Relaxed structures: CdTe

The outermost plane of Te on both faces of a (110) film of CdTe was replaced by S or Se. The film has 8 atoms in its cell. They relaxed, at the in-plane lattice that an earlier step gave it.

A (110) film of CdTe, about 9 Å thick, relaxed in PBEsol:
8
Lattice="6.4894 0 0 0 4.5887 0 0 0 19.8838" pbc="T T F"
Te 4.844 0 6.257
Cd 3.581 2.294 7.136
Cd 6.329 0 8.605
Te 1.47 2.294 8.912
Te 4.714 0 10.972
Cd 3.084 2.294 11.278
Cd 0.336 0 12.748
Te 1.599 2.294 13.627

A (110) film of CdTe, about 9 Å thick, with S for the outermost Te, relaxed in PBEsol:
8
Lattice="6.4894 0 0 0 4.5887 0 0 0 20.3698" pbc="T T F"
S 4.715 0 6.97
Cd 3.754 2.294 7.48
Cd 6.297 0 8.901
Te 1.458 2.294 9.064
Te 4.703 0 11.305
Cd 3.052 2.294 11.469
Cd 0.509 0 12.89
S 1.47 2.294 13.4

A (110) film of CdTe, about 9 Å thick, with Se for the outermost Te, relaxed in PBEsol:
8
Lattice="6.4894 0 0 0 4.5887 0 0 0 20.3698" pbc="T T F"
Se 4.776 0 6.768
Cd 3.686 2.294 7.44
Cd 6.303 0 8.883
Te 1.458 2.294 9.1
Te 4.703 0 11.27
Cd 3.058 2.294 11.487
Cd 0.442 0 12.93
Se 1.531 2.294 13.602
